MnNi3Se6 (R-3)

MnNi3Se6 was derived from V2Se3 (R-3) by replacing V by Ni, then replacing 25% of the Ni by Mn in an ordered pattern.

We optimised the atoms and lattice with plane-wave PBEsol in GPAW, keeping the symmetry. For comparison we relaxed it with the machine-learned potential MACE-MPA-0.

Computing times, on virtual CPUs of a shared AMD EPYC server
Method | k-points | One run
PBEsol (GPAW) | 6×6×6 | 4.5 min on 8 CPUs
HSE06 (VASP) | 4×4×4 | not given
MACE-MPA-0 | n/a | under 1 s on 1 CPU
PBEsol+DMFT (w2dynamics) | 8×8×8 | not given
One run is the wall time to compute the 10-atom cell from scratch, at fixed geometry with those k-points, plus any analysis of its bands, orbitals and charges, which differs between methods. DMFT's k-points and times are for primitive cells, which can have fewer atoms, and one run covers its bands and all the iterations of its loop.

The formation energy's elemental references include antiferromagnetic fcc Mn. The density of states is a broadened average over interpolated bands, and can be 20% or more from the value at the Fermi level itself. The spins were started parallel, and another order may lie lower.

Trigonal, R-3 (No. 148, hexagonal axes), with a = 6.170 Å, c = 15.231 Å
Mn 3a (0, 0, 0)
Ni 3b (0, 0, 1/2), 6c (0, 0, 0.1729)
Se 18f (0.0036, 0.3351, 0.0842)

At 0 K, MACE-MPA-0 finds no imaginary vibration in a supercell of 80 atoms.

Formation energy (eV/atom): PBEsol gives −0.346, MACE-MPA-0 gives −0.336
Spin moment per atom (μB): PBEsol gives 0.22
Volume per atom (Å³): PBEsol gives 16.74, MACE-MPA-0 gives 18.27
Bulk modulus (GPa): MACE-MPA-0 gives 54
Density of states within 0.4 eV of E_F (states/eV per atom): PBEsol gives 0.66

It has no band gap in PBEsol, and the states at the Fermi level are mainly Ni d and Se p. Dynamical mean-field theory (PBEsol+DMFT in w2dynamics; U = 6 eV and J = 0.76 eV on Mn d; U = 8.5 eV and J = 0.93 eV on Ni d; a static U of 3 eV on Se p) describes the paramagnet at 600 K. Such results depend on U and J, and some true Mott insulators stay metals. The paramagnet is a bad metal, in which d electrons of Mn scatter too strongly to form quasiparticles, so it has no mass enhancement. It has unscreened d moments of up to 2.5 μB.